Relaxed structures: LiInS2

In LiInS2, every In atom was replaced by Al, Ga or Tl. Each began in the structure of LiInS2, and the atoms and the lattice relaxed within its symmetry.

LiInS2 (P-4m2), relaxed in PBEsol (Quantum ESPRESSO):
{"group": "P-4m2", "cell": {"a": 3.943, "c": 5.714}, "sites": [["In", "1c", 0.5, 0.5, 0.5], ["Li", "1a", 0, 0, 0], ["S", "2g", 0, 0.5, 0.2399]]}

LiInS2 (P-4m2), relaxed in PBEsol+D3(BJ) (GPAW):
{"group": "P-4m2", "cell": {"a": 3.912, "c": 5.625}, "sites": [["In", "1c", 0.5, 0.5, 0.5], ["Li", "1a", 0, 0, 0], ["S", "2g", 0, 0.5, 0.2369]]}

LiInS2 (P-4m2), relaxed in TM (VASP):
{"group": "P-4m2", "cell": {"a": 3.945, "c": 5.694}, "sites": [["In", "1c", 0.5, 0.5, 0.5], ["Li", "1a", 0, 0, 0], ["S", "2g", 0, 0.5, 0.2377]]}

LiAlS2 (P-4m2), relaxed in PBEsol (Quantum ESPRESSO):
{"group": "P-4m2", "cell": {"a": 3.673, "c": 5.72}, "sites": [["Al", "1c", 0.5, 0.5, 0.5], ["Li", "1a", 0, 0, 0], ["S", "2g", 0, 0.5, 0.2664]]}

LiAlS2 (P-4m2), relaxed in PBEsol+D3(BJ) (GPAW):
{"group": "P-4m2", "cell": {"a": 3.647, "c": 5.668}, "sites": [["Al", "1c", 0.5, 0.5, 0.5], ["Li", "1a", 0, 0, 0], ["S", "2g", 0, 0.5, 0.2643]]}

LiAlS2 (P-4m2), relaxed in TM (VASP):
{"group": "P-4m2", "cell": {"a": 3.666, "c": 5.685}, "sites": [["Al", "1c", 0.5, 0.5, 0.5], ["Li", "1a", 0, 0, 0], ["S", "2g", 0, 0.5, 0.2659]]}

LiGaS2 (P-4m2), relaxed in PBEsol+D3(BJ) (GPAW):
{"group": "P-4m2", "cell": {"a": 3.678, "c": 5.674}, "sites": [["Ga", "1c", 0.5, 0.5, 0.5], ["Li", "1a", 0, 0, 0], ["S", "2g", 0, 0.5, 0.2584]]}

LiGaS2 (P-4m2), relaxed in TM (VASP):
{"group": "P-4m2", "cell": {"a": 3.692, "c": 5.681}, "sites": [["Ga", "1c", 0.5, 0.5, 0.5], ["Li", "1a", 0, 0, 0], ["S", "2g", 0, 0.5, 0.2609]]}

LiTlS2 (P-4m2), relaxed in r2SCAN (VASP):
{"group": "P-4m2", "cell": {"a": 4.063, "c": 5.712}, "sites": [["Li", "1a", 0, 0, 0], ["S", "2g", 0, 0.5, 0.2307], ["Tl", "1c", 0.5, 0.5, 0.5]]}

LiTlS2 (P-4m2), relaxed in PBEsol (Quantum ESPRESSO):
{"group": "P-4m2", "cell": {"a": 4.048, "c": 5.65}, "sites": [["Li", "1a", 0, 0, 0], ["S", "2g", 0, 0.5, 0.2283], ["Tl", "1c", 0.5, 0.5, 0.5]]}

LiTlS2 (P-4m2), relaxed in PBEsol+D3(BJ) (GPAW):
{"group": "P-4m2", "cell": {"a": 4.011, "c": 5.544}, "sites": [["Li", "1a", 0, 0, 0], ["S", "2g", 0, 0.5, 0.2257], ["Tl", "1c", 0.5, 0.5, 0.5]]}

LiTlS2 (P-4m2), relaxed in TM (VASP):
{"group": "P-4m2", "cell": {"a": 4.048, "c": 5.629}, "sites": [["Li", "1a", 0, 0, 0], ["S", "2g", 0, 0.5, 0.2257], ["Tl", "1c", 0.5, 0.5, 0.5]]}

LiGaS2 (P-4m2), held on the lattice of LiInS2, relaxed in r2SCAN (VASP):
{"group": "P-4m2", "cell": {"a": 3.968, "c": 5.744}, "sites": [["Ga", "1c", 0.5, 0.5, 0.5], ["Li", "1a", 0, 0, 0], ["S", "2g", 0, 0.5, 0.2732]]}

LiGaS2 (P-4m2), held on the lattice of LiInS2, relaxed in PBEsol (Quantum ESPRESSO):
{"group": "P-4m2", "cell": {"a": 3.943, "c": 5.714}, "sites": [["Ga", "1c", 0.5, 0.5, 0.5], ["Li", "1a", 0, 0, 0], ["S", "2g", 0, 0.5, 0.2711]]}

LiGaS2 (P-4m2), held on the lattice of LiInS2, relaxed in PBEsol+D3(BJ) (GPAW):
{"group": "P-4m2", "cell": {"a": 3.911, "c": 5.628}, "sites": [["Ga", "1c", 0.5, 0.5, 0.5], ["Li", "1a", 0, 0, 0], ["S", "2g", 0, 0.5, 0.2659]]}

LiGaS2 (P-4m2), held on the lattice of LiInS2, relaxed in TM (VASP):
{"group": "P-4m2", "cell": {"a": 3.945, "c": 5.691}, "sites": [["Ga", "1c", 0.5, 0.5, 0.5], ["Li", "1a", 0, 0, 0], ["S", "2g", 0, 0.5, 0.2698]]}
